Computed properties of Ta5Cr3Al2C6 (P3m1)

This crystal was derived from Ta5V3Al2C6 (P3m1; itself made from Ta4AlC3 by substitution) by replacing V by Cr.

We optimised the atoms and lattice with plane-wave PBE in VASP, keeping the symmetry. For comparison we relaxed it with the machine-learned potential SevenNet-l3i5.

Computing times, on virtual CPUs of a shared server
Method | k-points | One run
PBE (VASP) | 11×11×1 | 4.6 min on 8 CPUs
SevenNet-l3i5 | n/a | 1.2 s on 1 CPU
One run is the wall time to compute the 16-atom cell from scratch, at fixed geometry with those k-points, plus any analysis of its bands, orbitals and charges, which differs between methods.

The density of states is a broadened average over interpolated bands, and can be 20% or more from the value at the Fermi level itself. The formation energy's elemental references include diamond-cubic C. Bulk Ta5Cr3Al2C6 was computed with parallel spins. At its relaxed geometry under PBE, the lower of two antiparallel starts ends within 15 meV per magnetic atom, so the true order is left open.

The crystal is trigonal (P3m1). Its primitive cell in fractional coordinates:
a, b, c = 3.083, 3.083, 23.289 Å; α, β, γ = 90°, 90°, 120°
C 0 0 0.3952
C 0.6667 0.3333 0.9038
C 0.6667 0.3333 0.6056
C 0.3333 0.6667 0.0012
C 0 0 0.0986
C 0.3333 0.6667 0.493
Al 0 0 0.7561
Al 0.6667 0.3333 0.2463
Cr 0.6667 0.3333 0.4434
Cr 0 0 0.954
Cr 0.6667 0.3333 0.0482
Ta 0.3333 0.6667 0.3435
Ta 0.3333 0.6667 0.8529
Ta 0.3333 0.6667 0.6594
Ta 0.3333 0.6667 0.1494
Ta 0 0 0.5492

Property | Method and value
Formation energy (eV/atom) | PBE gives −0.303, SevenNet-l3i5 gives −0.322
Spin moment per atom (μB) | PBE gives 0.31
Volume per atom (Å³) | PBE gives 11.98, SevenNet-l3i5 gives 11.82
Bulk modulus (GPa) | SevenNet-l3i5 gives 233
Density of states within 0.4 eV of E_F (states/eV per atom) | PBE gives 0.47

It has no band gap in PBE, and the states at the Fermi level are mainly Cr d and Ta d.

At 0 K, SevenNet-l3i5 finds it unstable, with imaginary vibration in a supercell of 64 atoms (down to 56i cm⁻¹).